Monoclinic Y3RhNi from first principles

The starting structure is a calculated one from the Alexandria database (agm005830401).

How was it computed?
Structure relaxed by r2SCAN in our DFT code. Also run on that structure: the hybrid HSE06 (our DFT code). Relaxed separately: PBEsol (our DFT code) and the machine-learned potential PET-OMat-S.

Computing times, on virtual CPUs of a shared AMD EPYC server
Method | k-points | One run
r2SCAN (our DFT code) | 5×9×5 | 1.8 min on 1 CPU
r2SCAN (VASP) | 5×9×5 | not given
PBEsol (our DFT code) | 5×9×5 | 60 s on 1 CPU
HSE06 (our DFT code) | 5×9×5 | 76 s on 8 CPUs
PET-OMat-S | n/a | under 1 s on 1 CPU
One run is the wall time to compute the 10-atom cell from scratch, at fixed geometry with those k-points, plus any analysis of its bands, orbitals and charges, which differs between methods.

The properties listed below are for a state with no moment on Ni. HSE06 tends to make a metal's bands too wide and its moments too large, so a GGA is often nearer to measurement. The density of states is a broadened average over interpolated bands, and can be 20% or more from the value at the Fermi level itself.

What does the calculation predict?
Property | r2SCAN | HSE06 | PBEsol | PET-OMat-S
Formation energy (eV/atom) | −0.535 | n/a | −0.503 | −0.529
Volume per atom (Å³) | 23.02 | n/a | 22.18 | 23.08
Bulk modulus (GPa) | n/a | n/a | 74 | 69
Density of states at E_F (states/eV per atom) | 0.73 | 0.58 | 0.80 | n/a
Shear modulus (GPa) | n/a | n/a | 21 | 19
Debye temperature from elasticity (K) | n/a | n/a | 214 | 207
Highest phonon at Γ (cm⁻¹) | n/a | n/a | 231 | 218

It has no band gap in r2SCAN. It has none in HSE06 either.

What is known of its stability?
At 0 K, PBEsol finds no imaginary vibration at the zone centre.

Where are the atoms?
{"space_group": "P21/m (No. 11)", "abc_angstrom": [7.392, 3.974, 8.288], "angles": [90, 109.01, 90], "sites": [["Ni", "2e", 0.0536, 0.75, 0.5792], ["Y", "2e", 0.0985, 0.75, 0.2416], ["Y", "2e", 0.6956, 0.25, 0.0707], ["Y", "2e", 0.3609, 0.25, 0.6036], ["Rh", "2e", 0.3659, 0.25, 0.1942]]}